Relaxed structures: Sr4AuZn3

One point defect at a time was put into Sr4AuZn3: Zn vacancy (site 3 of 3); Xe interstitial. The perfect cell has 32 atoms. Its lattice was held, and the atoms relaxed.

A neutral Zn vacancy (site 3 of 3) in Sr4AuZn3 (Pmm2), 32-atom cell, relaxed in r2SCAN:
{"group": "Fmm2", "cell": {"a": 9.17, "b": 18.303, "c": 23.509}, "sites": [["Au", "16e", 0.2489, 0.1248, 0.7302], ["Sr", "4a", 0, 0, 0.271], ["Sr", "4a", 0, 0, 0.7663], ["Sr", "8b", 0.25, 0.25, 0.0205], ["Sr", "8c", 0, 0.1243, 0.6278], ["Sr", "8c", 0, 0.1254, 0.1304], ["Sr", "8c", 0, 0.2497, 0.7699], ["Sr", "8d", 0.2389, 0, 0.0184], ["Sr", "16e", 0.2487, 0.1251, 0.8756], ["Zn", "4a", 0, 0, 0.4211], ["Zn", "8b", 0.25, 0.25, 0.1701], ["Zn", "8c", 0, 0.1237, 0.4753], ["Zn", "8c", 0, 0.1318, 0.9797], ["Zn", "8c", 0, 0.2488, 0.4183], ["Zn", "8d", 0.2481, 0, 0.1695]]}

A neutral Zn vacancy (site 3 of 3) in Sr4AuZn3 (Pmm2), 32-atom cell, relaxed in PBEsol:
{"group": "Fmm2", "cell": {"a": 9.009, "b": 18.046, "c": 23.278}, "sites": [["Au", "16e", 0.249, 0.1248, 0.7307], ["Sr", "4a", 0, 0, 0.2707], ["Sr", "4a", 0, 0, 0.7667], ["Sr", "8b", 0.25, 0.25, 0.0206], ["Sr", "8c", 0, 0.1244, 0.6281], ["Sr", "8c", 0, 0.1254, 0.1301], ["Sr", "8c", 0, 0.25, 0.7701], ["Sr", "8d", 0.2411, 0, 0.0192], ["Sr", "16e", 0.2491, 0.1248, 0.8754], ["Zn", "4a", 0, 0, 0.4205], ["Zn", "8b", 0.25, 0.25, 0.1692], ["Zn", "8c", 0, 0.124, 0.4763], ["Zn", "8c", 0, 0.1296, 0.9793], ["Zn", "8c", 0, 0.249, 0.418], ["Zn", "8d", 0.2484, 0, 0.1687]]}

A neutral Xe interstitial in Sr4AuZn3 (Pmm2), 32-atom cell, relaxed in r2SCAN:
33
Lattice="9.1698 0 0 4.5849 -9.1513 0 -4.5849 0 -11.7546" pbc="T T T"
Sr 4.672 -9.149 -11.702
Sr 0.087 -4.578 -11.702
Sr 4.684 -4.566 -11.566
Sr -4.486 -0.01 -11.566
Zn 2.45 -2.288 -10.895
Zn -2.196 -2.288 -10.639
Zn 2.38 -6.978 -10.531
Zn 6.965 -6.749 -10.531
Zn 6.967 -9.014 -9.328
Zn 2.382 -4.713 -9.328
Zn 6.944 -4.52 -9.195
Zn -2.225 -0.055 -9.195
Sr 0.504 -2.288 -8.641
Sr 4.65 -6.93 -8.249
Sr 9.235 -6.797 -8.249
Sr 4.133 -2.288 -8.153
Zn 6.917 -2.288 -8
Sr 11.356 -9.096 -5.723
Sr 6.771 -4.631 -5.723
Sr 7.041 -8.946 -5.601
Sr 2.456 -4.781 -5.601
Xe 0.126 -2.288 -5.313
Zn 4.647 -6.927 -4.698
Zn 9.232 -6.8 -4.698
Zn 4.547 -2.288 -4.677
Au 9.237 -9.141 -3.297
Au 4.652 -4.586 -3.297
Au 4.679 -8.961 -3.029
Au 9.263 -4.766 -3.029
Sr 6.975 -2.288 -2.394
Sr 11.539 -6.894 -2.293
Sr 6.954 -6.833 -2.293
Sr 2.352 -2.288 -2.289

A neutral Xe interstitial in Sr4AuZn3 (Pmm2), 32-atom cell, relaxed in PBEsol:
33
Lattice="9.0089 0 0 4.5044 -9.0232 0 -4.5044 0 -11.6388" pbc="T T T"
Sr 4.584 -9.019 -11.59
Sr 0.08 -4.516 -11.59
Sr 0.104 -9.019 -11.473
Sr 4.609 -4.516 -11.473
Zn 2.417 -2.256 -10.798
Zn -2.189 -2.256 -10.497
Zn 2.336 -6.883 -10.441
Zn 6.841 -6.651 -10.441
Zn 6.841 -8.893 -9.242
Zn 2.337 -4.641 -9.242
Zn 6.814 -4.453 -9.067
Zn -2.195 -0.058 -9.067
Sr 0.473 -2.256 -8.571
Sr 4.566 -6.828 -8.152
Sr 9.07 -6.707 -8.152
Sr 4.056 -2.256 -8.107
Zn 6.794 -2.256 -7.771
Sr 11.177 -8.939 -5.629
Sr 6.917 -8.837 -5.566
Sr 2.413 -4.697 -5.566
Sr 6.672 -4.596 -5.629
Xe 0.128 -2.256 -5.283
Zn 4.566 -6.833 -4.667
Zn 9.07 -6.702 -4.667
Zn 4.48 -2.256 -4.689
Au 9.071 -9.015 -3.259
Au 4.566 -4.52 -3.259
Au 4.601 -8.863 -3.02
Au 9.105 -4.672 -3.02
Sr 6.861 -2.256 -2.386
Sr 11.338 -6.793 -2.276
Sr 6.833 -6.742 -2.276
Sr 2.319 -2.256 -2.277
